Relaxed structures: SnTe

In SnTe, a fraction x of the Sn atoms was replaced by Pb. Every composition used one cell of 8 atoms with 4 of these sites, and the atoms and the lattice relaxed.

SnTe (Fm-3m), relaxed in PBE (Quantum ESPRESSO):
{"group": "Fm-3m", "cell": {"a": 6.406}, "sites": [["Sn", "4a", 0, 0, 0], ["Te", "4b", 0, 0, 0.5]]}

Sn3PbTe4 (Pm-3m), relaxed in PBE (Quantum ESPRESSO):
{"group": "Pm-3m", "cell": {"a": 6.448}, "sites": [["Pb", "1a", 0, 0, 0], ["Sn", "3c", 0, 0.5, 0.5], ["Te", "1b", 0.5, 0.5, 0.5], ["Te", "3d", 0, 0, 0.5]]}

Sn3PbTe4 (Pm-3m), relaxed in r2SCAN+rVV10 (our DFT code):
{"group": "Pm-3m", "cell": {"a": 6.373}, "sites": [["Pb", "1a", 0, 0, 0], ["Sn", "3c", 0, 0.5, 0.5], ["Te", "1b", 0.5, 0.5, 0.5], ["Te", "3d", 0, 0, 0.5]]}

SnPbTe2 (P4/mmm), relaxed in PBE (Quantum ESPRESSO):
{"group": "P4/mmm", "cell": {"a": 4.588, "c": 6.489}, "sites": [["Pb", "1d", 0.5, 0.5, 0.5], ["Sn", "1a", 0, 0, 0], ["Te", "1b", 0, 0, 0.5], ["Te", "1c", 0.5, 0.5, 0]]}

SnPbTe2 (P4/mmm), relaxed in r2SCAN+rVV10 (our DFT code):
{"group": "P4/mmm", "cell": {"a": 4.535, "c": 6.414}, "sites": [["Pb", "1d", 0.5, 0.5, 0.5], ["Sn", "1a", 0, 0, 0], ["Te", "1b", 0, 0, 0.5], ["Te", "1c", 0.5, 0.5, 0]]}

SnPb3Te4 (Pm-3m), relaxed in PBE (Quantum ESPRESSO):
{"group": "Pm-3m", "cell": {"a": 6.527}, "sites": [["Pb", "3d", 0, 0, 0.5], ["Sn", "1b", 0.5, 0.5, 0.5], ["Te", "1a", 0, 0, 0], ["Te", "3c", 0, 0.5, 0.5]]}

SnPb3Te4 (Pm-3m), relaxed in r2SCAN+rVV10 (our DFT code):
{"group": "Pm-3m", "cell": {"a": 6.453}, "sites": [["Pb", "3d", 0, 0, 0.5], ["Sn", "1b", 0.5, 0.5, 0.5], ["Te", "1a", 0, 0, 0], ["Te", "3c", 0, 0.5, 0.5]]}
